Relaxed structures: MgPb2S3

One point defect at a time was put into MgPb2S3: Pb vacancy; S-on-Pb antisite. The perfect cell has 30 atoms. Its lattice was held, and the atoms relaxed.

A neutral Pb vacancy in MgPb2S3 (Immm), 30-atom cell, relaxed in r2SCAN:
29
Lattice="5.9541 2.9123 -6.1689 5.9541 2.9123 6.1689 7.9388 -5.8245 0" pbc="T T T"
S 11.824 -2.957 -4.345
S 8.023 2.957 -4.345
Pb 7.927 -0.077 -4.138
Pb 11.92 0.077 -4.138
Pb 9.904 -2.978 -2.061
Pb 9.943 2.978 -2.061
Pb 5.954 2.912 -1.996
S 5.998 -0.008 -1.751
S 13.849 0.008 -1.751
S 9.923 0 -1.722
S 11.851 -2.919 -0.057
S 7.996 2.919 -0.057
S 7.904 -3.225 0.007
Mg 11.902 -0.327 0.003
Mg 4.012 0.012 0.024
Mg 15.835 -0.012 0.024
Mg 7.945 0.327 0.003
S 11.942 3.225 0.007
S 6.033 -0.067 1.693
S 9.923 0 1.735
S 13.814 0.067 1.693
Pb 9.994 -2.953 2.084
Pb 9.853 2.953 2.084
Pb 11.954 -0.094 4.068
Pb 7.893 0.094 4.068
S 11.763 -2.909 4.445
S 8.084 2.909 4.445
Mg 5.954 2.912 6.144
S 9.923 0 6.16

A neutral Pb vacancy in MgPb2S3 (Immm), 30-atom cell, relaxed in PBEsol:
29
Lattice="5.9248 2.8833 -6.0836 5.9248 2.8833 6.0836 7.8997 -5.7666 0" pbc="T T T"
S 11.792 -2.916 -4.275
S 7.957 2.916 -4.275
Pb 7.894 -0.067 -4.066
Pb 11.856 0.067 -4.066
Pb 9.857 -2.946 -2.041
Pb 5.925 2.883 -1.988
Pb 9.892 2.946 -2.041
S 5.963 -0.012 -1.744
S 9.875 0 -1.718
S 13.786 0.012 -1.744
S 7.873 -3.157 0.006
S 11.798 -2.898 -0.046
Mg 11.849 -0.3 0.004
Mg 3.984 0.014 0.025
Mg 15.765 -0.014 0.025
Mg 7.9 0.3 0.004
S 7.951 2.898 -0.046
S 11.876 3.157 0.006
S 5.99 -0.052 1.689
S 9.875 0 1.725
S 13.759 0.052 1.689
Pb 9.934 -2.914 2.058
Pb 9.815 2.914 2.058
Pb 11.895 -0.082 4.003
Pb 7.855 0.082 4.003
S 11.713 -2.88 4.378
S 8.036 2.88 4.378
S 9.875 0 6.073
Mg 5.925 2.883 6.055

A neutral Pb vacancy in MgPb2S3 (Immm), 30-atom cell, relaxed in r2SCAN+rVV10:
29
Lattice="5.9271 2.8973 -6.1416 5.9271 2.8973 6.1416 7.9028 -5.7946 0" pbc="T T T"
S 11.786 -2.933 -4.329
S 7.971 2.933 -4.329
Pb 7.895 -0.081 -4.113
Pb 11.862 0.081 -4.113
Pb 9.858 -2.959 -2.057
Pb 9.9 2.959 -2.057
Pb 5.927 2.897 -2.003
S 5.966 -0.01 -1.745
S 9.879 0 -1.717
S 13.791 0.01 -1.745
S 7.874 -3.18 0.008
S 11.807 -2.912 -0.049
Mg 11.855 -0.315 0.006
Mg 3.988 0.027 0.022
Mg 15.769 -0.027 0.022
Mg 7.902 0.315 0.006
S 7.951 2.912 -0.049
S 11.883 3.18 0.008
S 5.995 -0.043 1.698
S 9.879 0 1.729
S 13.762 0.043 1.698
Pb 9.948 -2.934 2.076
Pb 9.809 2.934 2.076
Pb 11.9 -0.089 4.044
Pb 7.857 0.089 4.044
S 11.726 -2.896 4.42
S 8.031 2.896 4.42
S 9.879 0 6.134
Mg 5.927 2.897 6.114

A neutral S-on-Pb antisite in MgPb2S3 (Immm), 30-atom cell, relaxed in r2SCAN:
30
Lattice="5.9541 2.9123 -6.1689 5.9541 2.9123 6.1689 7.9388 -5.8245 0" pbc="T T T"
S 11.784 -2.81 -4.305
S 8.063 2.81 -4.305
Pb 7.942 0.023 -4.091
Pb 11.905 -0.023 -4.091
Pb 9.785 -2.971 -2.096
Pb 5.954 2.912 -2.063
Pb 10.062 2.971 -2.096
S 6.025 0.008 -1.728
S 9.923 0 -1.722
S 13.822 -0.008 -1.728
S 11.723 -2.976 -0.193
S 8.124 2.976 -0.193
Mg 11.845 -0.383 -0.037
Mg 15.842 -0.143 -0.01
Mg 4.005 0.143 -0.01
Mg 8.002 0.383 -0.037
S 7.917 -3.211 0.11
S 11.93 3.211 0.11
S 13.853 -0.56 1.663
S 5.994 0.56 1.663
S 9.923 0 1.755
S 5.954 2.912 1.882
Pb 10.021 -2.914 2.109
Pb 9.826 2.914 2.109
Pb 11.956 -0.108 4.162
Pb 7.891 0.108 4.162
S 11.815 -2.921 4.515
S 8.032 2.921 4.515
S 9.923 0 6.125
Mg 5.954 2.912 6.163

A neutral S-on-Pb antisite in MgPb2S3 (Immm), 30-atom cell, relaxed in PBEsol:
30
Lattice="5.9248 2.8833 -6.0836 5.9248 2.8833 6.0836 7.8997 -5.7666 0" pbc="T T T"
S 11.78 -2.774 -4.257
S 7.97 2.774 -4.257
Pb 7.903 -0.024 -4.032
Pb 11.846 0.024 -4.032
Pb 9.771 -2.936 -2.047
Pb 5.925 2.883 -2.029
Pb 9.979 2.936 -2.047
S 5.983 -0.004 -1.711
S 9.875 0 -1.725
S 13.766 0.004 -1.711
S 11.711 -2.948 -0.116
S 8.038 2.948 -0.116
Mg 11.801 -0.325 -0.022
Mg 15.785 -0.076 -0.006
Mg 0 0 -0.001
Mg 3.964 0.076 -0.006
Mg 7.948 0.325 -0.022
S 7.88 -3.118 0.071
S 11.869 3.118 0.071
S 13.805 -0.52 1.684
S 9.875 0 1.739
S 5.945 0.52 1.684
S 5.925 2.883 1.779
Pb 9.935 -2.901 2.101
Pb 9.814 2.901 2.101
Pb 11.901 -0.094 4.064
Pb 7.848 0.094 4.064
S 11.769 -2.895 4.402
S 7.98 2.895 4.402
S 9.875 0 6.059

A neutral S-on-Pb antisite in MgPb2S3 (Immm), 30-atom cell, relaxed in r2SCAN+rVV10:
30
Lattice="5.9271 2.8973 -6.1416 5.9271 2.8973 6.1416 7.9028 -5.7946 0" pbc="T T T"
Mg 5.927 2.897 -6.131
S 11.745 -2.785 -4.295
S 8.012 2.785 -4.295
Pb 7.905 -0.013 -4.072
Pb 11.852 0.013 -4.072
Pb 9.746 -2.949 -2.085
Pb 5.927 2.897 -2.062
Pb 10.011 2.949 -2.085
S 5.989 0.002 -1.726
S 9.879 0 -1.716
S 13.768 -0.002 -1.726
S 11.681 -2.961 -0.186
S 8.076 2.961 -0.186
Mg 11.797 -0.356 -0.031
Mg 15.779 -0.121 -0.011
Mg 3.978 0.121 -0.011
Mg 7.96 0.356 -0.031
S 7.887 -3.154 0.108
S 11.87 3.154 0.108
S 13.794 -0.538 1.665
S 5.964 0.538 1.665
S 9.879 0 1.757
S 5.927 2.897 1.871
Pb 9.983 -2.908 2.106
Pb 9.774 2.908 2.106
Pb 11.907 -0.1 4.126
Pb 7.85 0.1 4.126
S 11.781 -2.907 4.492
S 7.976 2.907 4.492
S 9.879 0 6.098
